Crystal record: Sr2Fe2MnCoSi4 (C222)

This crystal was derived from SrFeCoSi2 (I-4m2) by replacing 50% of the Co by Mn in an ordered pattern.

The geometry is from PBEsol (420 eV cutoff) under symmetry constraints. Values from the machine-learned potential SevenNet-0 follow a separate relaxation.

Computing times, on virtual CPUs of a shared Intel Xeon server
Method | k-points | One run
PBEsol | 6×6×6 | 5.9 min on 6 CPUs
r2SCAN | 6×6×6 | 2.1 min on 8 CPUs
SevenNet-0 | n/a | under 1 s on 1 CPU
PBEsol+DMFT (w2dynamics) | 8×6×8 | not given
One run is the wall time to compute the 10-atom cell from scratch, at fixed geometry with those k-points, plus any analysis of its bands, orbitals and charges, which differs between methods. DMFT's k-points and times are for primitive cells, which can have fewer atoms, and one run covers its bands and all the iterations of its loop.

The formation energy's elemental references include antiferromagnetic fcc Mn. Bulk Sr2Fe2MnCoSi4 was computed with parallel spins. At its relaxed geometry under PBEsol, the lower of two antiparallel starts ends within 15 meV per magnetic atom, so the true order is left open.

The crystal is orthorhombic (C222). Its primitive cell in POSCAR format:
Sr2Fe2MnCoSi4
1.0
-3.9781 3.9781 0
-3.9817 -3.9817 0
1.9891 -1.9891 5.1452
Si Fe Mn Co Sr
4 2 1 1 2
Direct
0.8581 0.5039 0.7108
0.3527 0.9961 0.7108
0.6473 0.9961 0.2892
0.1419 0.5039 0.2892
0 0.25 0.5
0.5 0.75 0.5
0.5 0.25 0.5
0 0.75 0.5
0 0.0019 0
0.5 0.4981 0

Property | Method and value
Formation energy (eV/atom) | PBEsol gives −0.433, SevenNet-0 gives −0.430
Spin moment per atom (μB) | PBEsol gives 0.18
Volume per atom (Å³) | PBEsol gives 16.30, SevenNet-0 gives 17.20
Bulk modulus (GPa) | SevenNet-0 gives 58

It has no band gap in PBEsol, and the states at the Fermi level are mainly Fe d and Mn d. The hybrid HSE06 in a DFT program has no result, as its electronic state failed the program's own checks. Dynamical mean-field theory (PBEsol+DMFT in w2dynamics; U = 7.3 eV and J = 0.88 eV on Co d; U = 6.6 eV and J = 0.82 eV on Fe d; U = 6 eV and J = 0.76 eV on Mn d) describes the paramagnet at 600 K. Such results depend on U and J. The paramagnet is a metal whose quasiparticles are damped, so its mass enhancement is rough. It has a mass enhancement of 2.0 and unscreened d moments of up to 1.4 μB.

At 0 K, PBEsol finds no imaginary vibration at the zone centre, though r2SCAN in a DFT program finds a vibration that is very soft or unstable. Its PBEsol energy of mixing from SrFeCoSi2 and SrFeMnSi2 in the I-4m2 structure is +20 meV/atom.